Relaxed structures: SrPtGa3

In SrPtGa3, one Pt atom in 5 was replaced by Zn, Ag or Au. All runs used one cell of 25 atoms, in which the atoms and the lattice relaxed.

SrPtGa3 (I4mm), relaxed in PBEsol:
{"group": "I4mm", "cell": {"a": 4.352, "c": 10.594}, "sites": [["Ga", "2a", 0, 0, 0.3952], ["Ga", "4b", 0, 0.5, 0.2492], ["Pt", "2a", 0, 0, 0.6292], ["Sr", "2a", 0, 0, 0.9992]]}

SrPtGa3 (I4mm), relaxed in HISS:
{"group": "I4mm", "cell": {"a": 4.367, "c": 10.689}, "sites": [["Ga", "2a", 0, 0, 0.3956], ["Ga", "4b", 0, 0.5, 0.2487], ["Pt", "2a", 0, 0, 0.6297], ["Sr", "2a", 0, 0, 0.9993]]}

SrPtGa3 (I4mm), relaxed in HSE06:
{"group": "I4mm", "cell": {"a": 4.391, "c": 10.714}, "sites": [["Ga", "2a", 0, 0, 0.3961], ["Ga", "4b", 0, 0.5, 0.2483], ["Pt", "2a", 0, 0, 0.6299], ["Sr", "2a", 0, 0, 0.9994]]}

Zn substituting for Pt in SrPtGa3 (I4mm), 1 in 5, relaxed in r2SCAN:
{"group": "I4", "cell": {"a": 9.764, "c": 10.708}, "sites": [["Ga", "2a", 0, 0, 0.5825], ["Ga", "4b", 0, 0.5, 0.4514], ["Ga", "8c", 0.0983, 0.1968, 0.9506], ["Ga", "8c", 0.1005, 0.7022, 0.0974], ["Ga", "8c", 0.1008, 0.2039, 0.4477], ["Pt", "8c", 0.1028, 0.6974, 0.3311], ["Sr", "2a", 0, 0, 0.2081], ["Sr", "8c", 0.0997, 0.699, 0.6984], ["Zn", "2a", 0, 0, 0.8168]]}

Zn substituting for Pt in SrPtGa3 (I4mm), 1 in 5, relaxed in PBEsol:
{"group": "I4", "cell": {"a": 9.697, "c": 10.656}, "sites": [["Ga", "2a", 0, 0, 0.5828], ["Ga", "4b", 0, 0.5, 0.4517], ["Ga", "8c", 0.0977, 0.1958, 0.9505], ["Ga", "8c", 0.1005, 0.7024, 0.098], ["Ga", "8c", 0.1007, 0.2044, 0.4479], ["Pt", "8c", 0.1033, 0.6973, 0.3308], ["Sr", "2a", 0, 0, 0.2088], ["Sr", "8c", 0.0997, 0.6988, 0.6979], ["Zn", "2a", 0, 0, 0.8153]]}

Zn substituting for Pt in SrPtGa3 (I4mm), 1 in 5, relaxed in HISS:
{"group": "I4", "cell": {"a": 9.731, "c": 10.774}, "sites": [["Ga", "2a", 0, 0, 0.5799], ["Ga", "4b", 0, 0.5, 0.4519], ["Ga", "8c", 0.0986, 0.1972, 0.9517], ["Ga", "8c", 0.1004, 0.7031, 0.0991], ["Ga", "8c", 0.1012, 0.2051, 0.4462], ["Pt", "8c", 0.1032, 0.6964, 0.3311], ["Sr", "2a", 0, 0, 0.209], ["Sr", "8c", 0.0994, 0.6992, 0.6978], ["Zn", "2a", 0, 0, 0.8141]]}

Zn substituting for Pt in SrPtGa3 (I4mm), 1 in 5, relaxed in HSE06:
{"group": "I4", "cell": {"a": 9.787, "c": 10.801}, "sites": [["Ga", "2a", 0, 0, 0.5803], ["Ga", "4b", 0, 0.5, 0.4512], ["Ga", "8c", 0.0987, 0.1977, 0.9514], ["Ga", "8c", 0.1006, 0.7027, 0.0994], ["Ga", "8c", 0.1011, 0.2048, 0.446], ["Pt", "8c", 0.103, 0.6967, 0.3312], ["Sr", "2a", 0, 0, 0.2087], ["Sr", "8c", 0.0994, 0.6991, 0.6981], ["Zn", "2a", 0, 0, 0.8148]]}

Ag substituting for Pt in SrPtGa3 (I4mm), 1 in 5, relaxed in r2SCAN:
{"group": "I4", "cell": {"a": 9.793, "c": 10.741}, "sites": [["Ag", "2a", 0, 0, 0.8228], ["Ga", "2a", 0, 0, 0.5801], ["Ga", "4b", 0, 0.5, 0.4508], ["Ga", "8c", 0.0999, 0.7015, 0.0965], ["Ga", "8c", 0.1015, 0.203, 0.4463], ["Ga", "8c", 0.1023, 0.2039, 0.9543], ["Pt", "8c", 0.1003, 0.6978, 0.3294], ["Sr", "2a", 0, 0, 0.2032], ["Sr", "8c", 0.0991, 0.6996, 0.6991]]}

Ag substituting for Pt in SrPtGa3 (I4mm), 1 in 5, relaxed in PBEsol:
{"group": "I4", "cell": {"a": 9.729, "c": 10.677}, "sites": [["Ag", "2a", 0, 0, 0.8217], ["Ga", "2a", 0, 0, 0.5816], ["Ga", "4b", 0, 0.5, 0.451], ["Ga", "8c", 0.1002, 0.7013, 0.097], ["Ga", "8c", 0.1013, 0.2032, 0.4466], ["Ga", "8c", 0.1013, 0.2024, 0.954], ["Pt", "8c", 0.101, 0.6978, 0.3293], ["Sr", "2a", 0, 0, 0.2035], ["Sr", "8c", 0.0993, 0.6992, 0.6985]]}

Ag substituting for Pt in SrPtGa3 (I4mm), 1 in 5, relaxed in HISS:
{"group": "I4", "cell": {"a": 9.75, "c": 10.824}, "sites": [["Ag", "2a", 0, 0, 0.819], ["Ga", "2a", 0, 0, 0.5764], ["Ga", "4b", 0, 0.5, 0.4515], ["Ga", "8c", 0.0994, 0.7024, 0.0984], ["Ga", "8c", 0.1019, 0.205, 0.4447], ["Ga", "8c", 0.1025, 0.2036, 0.9556], ["Pt", "8c", 0.1013, 0.6966, 0.3296], ["Sr", "2a", 0, 0, 0.2046], ["Sr", "8c", 0.0988, 0.6996, 0.6985]]}

Ag substituting for Pt in SrPtGa3 (I4mm), 1 in 5, relaxed in HSE06:
{"group": "I4", "cell": {"a": 9.81, "c": 10.835}, "sites": [["Ag", "2a", 0, 0, 0.8203], ["Ga", "2a", 0, 0, 0.5784], ["Ga", "4b", 0, 0.5, 0.4506], ["Ga", "8c", 0.0998, 0.702, 0.0986], ["Ga", "8c", 0.1016, 0.2042, 0.4447], ["Ga", "8c", 0.1022, 0.2036, 0.9547], ["Pt", "8c", 0.1011, 0.697, 0.3298], ["Sr", "2a", 0, 0, 0.2042], ["Sr", "8c", 0.0989, 0.6995, 0.6988]]}

Au substituting for Pt in SrPtGa3 (I4mm), 1 in 5, relaxed in r2SCAN:
{"group": "I4", "cell": {"a": 9.798, "c": 10.709}, "sites": [["Au", "2a", 0, 0, 0.8245], ["Ga", "2a", 0, 0, 0.5836], ["Ga", "4b", 0, 0.5, 0.4499], ["Ga", "8c", 0.0998, 0.7011, 0.0959], ["Ga", "8c", 0.1013, 0.2023, 0.4471], ["Ga", "8c", 0.1021, 0.2038, 0.9534], ["Pt", "8c", 0.0999, 0.6986, 0.3294], ["Sr", "2a", 0, 0, 0.2012], ["Sr", "8c", 0.0991, 0.7003, 0.6994]]}

Au substituting for Pt in SrPtGa3 (I4mm), 1 in 5, relaxed in PBEsol:
{"group": "I4", "cell": {"a": 9.737, "c": 10.649}, "sites": [["Au", "2a", 0, 0, 0.8238], ["Ga", "2a", 0, 0, 0.5847], ["Ga", "4b", 0, 0.5, 0.4501], ["Ga", "8c", 0.1, 0.7009, 0.0964], ["Ga", "8c", 0.1012, 0.2024, 0.4473], ["Ga", "8c", 0.1016, 0.203, 0.9533], ["Pt", "8c", 0.1002, 0.6987, 0.3292], ["Sr", "2a", 0, 0, 0.2013], ["Sr", "8c", 0.0993, 0.7, 0.6989]]}

Au substituting for Pt in SrPtGa3 (I4mm), 1 in 5, relaxed in HISS:
{"group": "I4", "cell": {"a": 9.758, "c": 10.776}, "sites": [["Au", "2a", 0, 0, 0.8224], ["Ga", "2a", 0, 0, 0.5825], ["Ga", "4b", 0, 0.5, 0.4502], ["Ga", "8c", 0.0995, 0.7017, 0.0974], ["Ga", "8c", 0.1016, 0.2032, 0.4461], ["Ga", "8c", 0.1022, 0.2035, 0.9539], ["Pt", "8c", 0.1004, 0.6979, 0.3295], ["Sr", "2a", 0, 0, 0.2018], ["Sr", "8c", 0.0991, 0.7004, 0.6989]]}

Au substituting for Pt in SrPtGa3 (I4mm), 1 in 5, relaxed in HSE06:
{"group": "I4", "cell": {"a": 9.815, "c": 10.795}, "sites": [["Au", "2a", 0, 0, 0.8229], ["Ga", "2a", 0, 0, 0.5833], ["Ga", "4b", 0, 0.5, 0.4495], ["Ga", "8c", 0.0996, 0.7015, 0.0978], ["Ga", "8c", 0.1014, 0.203, 0.4459], ["Ga", "8c", 0.102, 0.2034, 0.9532], ["Pt", "8c", 0.1003, 0.6982, 0.3297], ["Sr", "2a", 0, 0, 0.2017], ["Sr", "8c", 0.0991, 0.7003, 0.6992]]}
